Relaxed structures: HgSnS

In HgSnS at 1 GPa, every Hg atom was replaced by Zn or Cd. Each began in the structure of HgSnS, and the atoms and the lattice relaxed at 1 GPa within its symmetry.

ZnSnS (Cmcm), at 1 GPa, relaxed in r2SCAN+rVV10 (VASP):
{"group": "Cmcm", "cell": {"a": 3.916, "b": 11.643, "c": 5.565}, "sites": [["S", "4c", 0, 0.3094, 0.25], ["Sn", "4c", 0, 0.3468, 0.75], ["Zn", "4a", 0, 0, 0]]}

ZnSnS (Cmcm), at 1 GPa, relaxed in rev-vdW-DF2 (VASP):
{"group": "Cmcm", "cell": {"a": 3.947, "b": 11.602, "c": 5.69}, "sites": [["S", "4c", 0, 0.3188, 0.25], ["Sn", "4c", 0, 0.3406, 0.75], ["Zn", "4a", 0, 0, 0]]}

ZnSnS (Cmcm), at 1 GPa, relaxed in optB88-vdW (SIESTA):
{"group": "Cmcm", "cell": {"a": 4.033, "b": 11.445, "c": 5.754}, "sites": [["S", "4c", 0, 0.3339, 0.25], ["Sn", "4c", 0, 0.3368, 0.75], ["Zn", "4a", 0, 0, 0]]}

CdSnS (Cmcm), at 1 GPa, relaxed in r2SCAN+rVV10 (VASP):
{"group": "Cmcm", "cell": {"a": 3.998, "b": 12.504, "c": 5.677}, "sites": [["Cd", "4a", 0, 0, 0], ["S", "4c", 0, 0.3178, 0.25], ["Sn", "4c", 0, 0.3286, 0.75]]}

CdSnS (Cmcm), at 1 GPa, relaxed in rev-vdW-DF2 (VASP):
{"group": "Cmcm", "cell": {"a": 3.985, "b": 12.643, "c": 5.744}, "sites": [["Cd", "4a", 0, 0, 0], ["S", "4c", 0, 0.3206, 0.25], ["Sn", "4c", 0, 0.3264, 0.75]]}

CdSnS (Cmcm), at 1 GPa, relaxed in optB88-vdW (SIESTA):
{"group": "Cmcm", "cell": {"a": 4.1, "b": 12.468, "c": 5.812}, "sites": [["Cd", "4a", 0, 0, 0], ["S", "4c", 0, 0.3264, 0.25], ["Sn", "4c", 0, 0.3261, 0.75]]}
